Trigonal Mg2PbZn2S5 from first principles

This crystal was built from Mg2CdZn2S5 (R3m; itself made from ZnS by substitution) by replacing Cd by Pb.

Method
We optimised the atoms and lattice with plane-wave PBEsol in VASP, keeping the symmetry. We then ran the hybrid HSEsol (our DFT code) on the result.

Computing times, on virtual CPUs of a shared Intel Xeon (Granite Rapids) server
Method | k-points | One run
PBEsol (VASP) | 7×7×7 | not given
r2SCAN (our DFT code) | 7×7×7 | 6 min on 2 CPUs
HSEsol (our DFT code) | 4×4×4 | 4.7 min on 2 CPUs
One run is the wall time to compute the 10-atom cell from scratch, at fixed geometry with those k-points, plus any analysis of its bands, orbitals and charges, which differs between methods.

A machine-learned potential finds that this structure, once disturbed, distorts and gains at least 24 meV per atom. The HSEsol k-mesh misses a band edge, which was reached by a step of 0.08 eV along the PBEsol bands. Spin-orbit coupling is left out of the properties listed below, though the crystal holds Pb. The formation energy's elemental references include the S8 molecule.

Properties
Property | Method and value
Band gap (eV) | PBEsol gives 1.11, HSEsol gives 1.75
Formation energy (eV/atom) | PBEsol gives −0.907
Volume per atom (Å³) | PBEsol gives 22.95
Harmonic-mean electron mass (m_e) | PBEsol gives 1.029

In PBEsol the gap is indirect; the valence edge is mainly S p; the conduction edge is mainly Pb p and S p. The machine-learned potential PET-MAD-S 1.6+D3(BJ) disagrees on the formation energy, giving −1.163 eV/atom.

Stability
At 0 K, the machine-learned potential PET-MAD-S 1.6+D3(BJ) finds a vibration that is very soft or unstable.

Structure
The crystal is trigonal (R3m). Its primitive cell in JSON:
{"lattice_angstrom": [[1.9664, 3.406, 0.0], [-1.9664, 3.406, 0.0], [0.0, -2.2706, 17.1332]], "species": ["Mg", "Mg", "S", "S", "S", "S", "S", "Zn", "Zn", "Pb"], "fractional": [[0.8651, 0.8651, 0.5954], [0.4683, 0.4683, 0.4048], [0.3053, 0.3053, 0.9159], [0.9135, 0.9135, 0.7406], [0.5164, 0.5164, 0.5492], [0.7863, 0.7863, 0.3588], [0.0603, 0.0603, 0.1809], [0.2596, 0.2596, 0.7789], [0.7405, 0.7405, 0.2214], [0.0014, 0.0014, 0.0041]]}